Relaxed structures: Fe3Co2Mn

Biaxial strain was applied to Fe3Co2Mn in the (0001) plane. Positive strain is tensile. Indices refer to the conventional cell of the ordered crystal (P-3m1). On the cubic axes of the simpler crystal in which Co and Mn aren't told apart, (0001) is of the type {111}. The atoms and the rest of the lattice relaxed, so that the only stress is the imposed one.

Fe3Co2Mn (P-3m1), +0.5% biaxial strain in the (0001) plane, spin-polarized, relaxed in PBEsol (VASP):
{"group": "P-3m1", "cell": {"a": 3.974, "c": 4.826}, "sites": [["Co", "2d", "1/3", "2/3", 0.1668], ["Fe", "1a", 0, 0, 0], ["Fe", "2d", "1/3", "2/3", 0.666], ["Mn", "1b", 0, 0, 0.5]]}

Fe3Co2Mn (P-3m1), +1% biaxial strain in the (0001) plane, spin-polarized, relaxed in PBEsol (VASP):
{"group": "P-3m1", "cell": {"a": 3.993, "c": 4.812}, "sites": [["Co", "2d", "1/3", "2/3", 0.1669], ["Fe", "1a", 0, 0, 0], ["Fe", "2d", "1/3", "2/3", 0.6661], ["Mn", "1b", 0, 0, 0.5]]}

Fe3Co2Mn (P-3m1), +1.5% biaxial strain in the (0001) plane, spin-polarized, relaxed in PBEsol (VASP):
{"group": "P-3m1", "cell": {"a": 4.013, "c": 4.798}, "sites": [["Co", "2d", "1/3", "2/3", 0.1671], ["Fe", "1a", 0, 0, 0], ["Fe", "2d", "1/3", "2/3", 0.6663], ["Mn", "1b", 0, 0, 0.5]]}

Fe3Co2Mn (P-3m1), +1.5% biaxial strain in the (0001) plane, other dimensions held, spin-polarized, relaxed in PBEsol (VASP):
{"group": "P-3m1", "cell": {"a": 4.013, "c": 4.842}, "sites": [["Co", "2d", "1/3", "2/3", 0.1671], ["Fe", "1a", 0, 0, 0], ["Fe", "2d", "1/3", "2/3", 0.6662], ["Mn", "1b", 0, 0, 0.5]]}
